Relaxed structures: Cu2ZnSiS4

Biaxial strain was applied to Cu2ZnSiS4 in the (001) plane. Positive strain is tensile. The atoms and the rest of the lattice relaxed, so that the only stress is the imposed one.

Cu2ZnSiS4 (Pc), relaxed in r2SCAN+D4:
{"group": "Pc", "cell": {"a": 6.09, "b": 6.342, "c": 9.533, "beta": 129.67}, "sites": [["Cu", "2a", 0.2425, 0.3289, 0.7488], ["Cu", "2a", 0.9972, 0.1546, 0.9981], ["S", "2a", 0.1533, 0.1748, 0.5014], ["S", "2a", 0.3729, 0.3302, 0.2561], ["S", "2a", 0.6183, 0.1428, 0.9925], ["S", "2a", 0.8604, 0.3265, 0.7383], ["Si", "2a", 0.5004, 0.1732, 0.497], ["Zn", "2a", 0.7437, 0.3254, 0.2446]]}

Cu2ZnSiS4 (Pc), -1.5% biaxial strain in the (001) plane, relaxed in r2SCAN:
{"group": "Pc", "cell": {"a": 6.02, "b": 6.273, "c": 9.591, "beta": 128.84}, "sites": [["Cu", "2a", 0.2441, 0.3282, 0.7486], ["Cu", "2a", 0.9989, 0.1555, 0.9983], ["S", "2a", 0.1507, 0.1784, 0.5013], ["S", "2a", 0.3736, 0.3268, 0.2575], ["S", "2a", 0.6167, 0.1476, 0.9925], ["S", "2a", 0.858, 0.323, 0.7369], ["Si", "2a", 0.5009, 0.1725, 0.497], ["Zn", "2a", 0.7459, 0.3249, 0.2448]]}

Cu2ZnSiS4 (Pc), -1.5% biaxial strain in the (001) plane, relaxed in r2SCAN+D4:
{"group": "Pc", "cell": {"a": 5.998, "b": 6.247, "c": 9.552, "beta": 128.85}, "sites": [["Cu", "2a", 0.2441, 0.3281, 0.7486], ["Cu", "2a", 0.999, 0.1561, 0.9982], ["S", "2a", 0.1504, 0.1783, 0.5014], ["S", "2a", 0.3732, 0.3271, 0.257], ["S", "2a", 0.6171, 0.1481, 0.9925], ["S", "2a", 0.8586, 0.3232, 0.7373], ["Si", "2a", 0.5009, 0.1724, 0.4969], ["Zn", "2a", 0.7457, 0.3248, 0.2448]]}

Cu2ZnSiS4 (Pc), -0.75% biaxial strain in the (001) plane, relaxed in r2SCAN:
{"group": "Pc", "cell": {"a": 6.066, "b": 6.321, "c": 9.581, "beta": 129.25}, "sites": [["Cu", "2a", 0.2434, 0.3285, 0.7487], ["Cu", "2a", 0.998, 0.1549, 0.9982], ["S", "2a", 0.1522, 0.1766, 0.5013], ["S", "2a", 0.3734, 0.3284, 0.257], ["S", "2a", 0.6174, 0.1448, 0.9926], ["S", "2a", 0.8589, 0.3248, 0.7373], ["Si", "2a", 0.5006, 0.1729, 0.497], ["Zn", "2a", 0.7449, 0.3251, 0.2447]]}

Cu2ZnSiS4 (Pc), -0.75% biaxial strain in the (001) plane, relaxed in PBEsol:
{"group": "Pc", "cell": {"a": 6.025, "b": 6.281, "c": 9.509, "beta": 129.3}, "sites": [["Cu", "2a", 0.2437, 0.3288, 0.7488], ["Cu", "2a", 0.9984, 0.155, 0.998], ["S", "2a", 0.1502, 0.1754, 0.5024], ["S", "2a", 0.3697, 0.3301, 0.254], ["S", "2a", 0.6184, 0.1476, 0.9915], ["S", "2a", 0.8633, 0.325, 0.7404], ["Si", "2a", 0.5009, 0.1726, 0.497], ["Zn", "2a", 0.7443, 0.3251, 0.2447]]}

Cu2ZnSiS4 (Pc), -0.75% biaxial strain in the (001) plane, relaxed in r2SCAN+D4:
{"group": "Pc", "cell": {"a": 6.044, "b": 6.294, "c": 9.541, "beta": 129.27}, "sites": [["Cu", "2a", 0.2433, 0.3284, 0.7487], ["Cu", "2a", 0.9981, 0.1555, 0.9982], ["S", "2a", 0.1519, 0.1764, 0.5014], ["S", "2a", 0.373, 0.3288, 0.2565], ["S", "2a", 0.6177, 0.1454, 0.9925], ["S", "2a", 0.8595, 0.325, 0.7378], ["Si", "2a", 0.5006, 0.1729, 0.497], ["Zn", "2a", 0.7446, 0.3251, 0.2447]]}

Cu2ZnSiS4 (Pc), +0.75% biaxial strain in the (001) plane, relaxed in r2SCAN:
{"group": "Pc", "cell": {"a": 6.158, "b": 6.417, "c": 9.568, "beta": 130.03}, "sites": [["Cu", "2a", 0.242, 0.3294, 0.7488], ["Cu", "2a", 0.9964, 0.1533, 0.998], ["S", "2a", 0.1551, 0.1738, 0.5013], ["S", "2a", 0.3731, 0.3309, 0.2561], ["S", "2a", 0.6184, 0.1399, 0.9927], ["S", "2a", 0.8604, 0.3276, 0.7382], ["Si", "2a", 0.5002, 0.1736, 0.497], ["Zn", "2a", 0.7432, 0.3257, 0.2446]]}

Cu2ZnSiS4 (Pc), +0.75% biaxial strain in the (001) plane, relaxed in PBEsol:
{"group": "Pc", "cell": {"a": 6.116, "b": 6.376, "c": 9.494, "beta": 130.11}, "sites": [["Cu", "2a", 0.2423, 0.3297, 0.7489], ["Cu", "2a", 0.9967, 0.1535, 0.998], ["S", "2a", 0.1529, 0.1722, 0.5025], ["S", "2a", 0.3695, 0.3328, 0.2532], ["S", "2a", 0.6195, 0.1428, 0.9915], ["S", "2a", 0.8651, 0.3278, 0.7412], ["Si", "2a", 0.5003, 0.1731, 0.4971], ["Zn", "2a", 0.7425, 0.3261, 0.2445]]}

Cu2ZnSiS4 (Pc), +0.75% biaxial strain in the (001) plane, relaxed in r2SCAN+D4:
{"group": "Pc", "cell": {"a": 6.135, "b": 6.389, "c": 9.527, "beta": 130.06}, "sites": [["Cu", "2a", 0.2418, 0.3294, 0.7488], ["Cu", "2a", 0.9964, 0.1535, 0.9981], ["S", "2a", 0.1548, 0.1735, 0.5014], ["S", "2a", 0.3727, 0.3314, 0.2556], ["S", "2a", 0.6187, 0.1404, 0.9926], ["S", "2a", 0.8612, 0.3279, 0.7388], ["Si", "2a", 0.5003, 0.1736, 0.497], ["Zn", "2a", 0.7429, 0.3258, 0.2445]]}

Cu2ZnSiS4 (Pc), +1.5% biaxial strain in the (001) plane, relaxed in r2SCAN:
{"group": "Pc", "cell": {"a": 6.204, "b": 6.465, "c": 9.566, "beta": 130.41}, "sites": [["Cu", "2a", 0.2412, 0.3299, 0.7488], ["Cu", "2a", 0.9957, 0.1522, 0.9981], ["S", "2a", 0.1565, 0.1728, 0.5013], ["S", "2a", 0.3729, 0.3318, 0.2557], ["S", "2a", 0.6187, 0.1376, 0.9927], ["S", "2a", 0.8611, 0.3287, 0.7387], ["Si", "2a", 0.5001, 0.1739, 0.497], ["Zn", "2a", 0.7425, 0.3261, 0.2445]]}

Cu2ZnSiS4 (Pc), +1.5% biaxial strain in the (001) plane, relaxed in PBEsol:
{"group": "Pc", "cell": {"a": 6.162, "b": 6.424, "c": 9.489, "beta": 130.49}, "sites": [["Cu", "2a", 0.2417, 0.3303, 0.749], ["Cu", "2a", 0.9959, 0.1525, 0.9979], ["S", "2a", 0.1542, 0.171, 0.5025], ["S", "2a", 0.3693, 0.3339, 0.2528], ["S", "2a", 0.6199, 0.1406, 0.9915], ["S", "2a", 0.8659, 0.3289, 0.7416], ["Si", "2a", 0.5001, 0.1732, 0.4971], ["Zn", "2a", 0.7417, 0.3266, 0.2444]]}

Cu2ZnSiS4 (Pc), +1.5% biaxial strain in the (001) plane, relaxed in r2SCAN+D4:
{"group": "Pc", "cell": {"a": 6.181, "b": 6.437, "c": 9.523, "beta": 130.45}, "sites": [["Cu", "2a", 0.2411, 0.33, 0.7489], ["Cu", "2a", 0.9956, 0.1524, 0.9981], ["S", "2a", 0.1563, 0.1725, 0.5014], ["S", "2a", 0.3726, 0.3324, 0.2552], ["S", "2a", 0.6191, 0.1381, 0.9926], ["S", "2a", 0.8619, 0.329, 0.7393], ["Si", "2a", 0.5002, 0.1739, 0.497], ["Zn", "2a", 0.7421, 0.3262, 0.2444]]}

Cu2ZnSiS4 (Pc), +1.5% biaxial strain in the (001) plane, other dimensions held, relaxed in r2SCAN:
{"group": "Pc", "cell": {"a": 6.204, "b": 6.465, "c": 9.632, "beta": 130.06}, "sites": [["Cu", "2a", 0.2418, 0.3292, 0.7485], ["Cu", "2a", 0.9964, 0.1526, 0.9983], ["S", "2a", 0.1557, 0.174, 0.5011], ["S", "2a", 0.3737, 0.3305, 0.2568], ["S", "2a", 0.618, 0.1388, 0.9929], ["S", "2a", 0.8594, 0.3275, 0.7376], ["Si", "2a", 0.5002, 0.1738, 0.497], ["Zn", "2a", 0.7436, 0.3256, 0.2446]]}

Cu2ZnSiS4 (Pc), +1.5% biaxial strain in the (001) plane, other dimensions held, relaxed in PBEsol:
{"group": "Pc", "cell": {"a": 6.162, "b": 6.424, "c": 9.559, "beta": 130.13}, "sites": [["Cu", "2a", 0.2423, 0.3296, 0.7487], ["Cu", "2a", 0.9967, 0.153, 0.998], ["S", "2a", 0.1534, 0.1723, 0.5024], ["S", "2a", 0.3699, 0.3324, 0.2538], ["S", "2a", 0.619, 0.142, 0.9916], ["S", "2a", 0.8643, 0.3274, 0.7406], ["Si", "2a", 0.5002, 0.1731, 0.4971], ["Zn", "2a", 0.743, 0.3261, 0.2446]]}

Cu2ZnSiS4 (Pc), +1.5% biaxial strain in the (001) plane, other dimensions held, relaxed in r2SCAN+D4:
{"group": "Pc", "cell": {"a": 6.181, "b": 6.437, "c": 9.591, "beta": 130.09}, "sites": [["Cu", "2a", 0.2417, 0.3293, 0.7486], ["Cu", "2a", 0.9963, 0.1529, 0.9982], ["S", "2a", 0.1555, 0.1737, 0.5012], ["S", "2a", 0.3734, 0.3309, 0.2563], ["S", "2a", 0.6183, 0.1394, 0.9928], ["S", "2a", 0.8602, 0.3277, 0.7381], ["Si", "2a", 0.5002, 0.1737, 0.497], ["Zn", "2a", 0.7433, 0.3257, 0.2446]]}
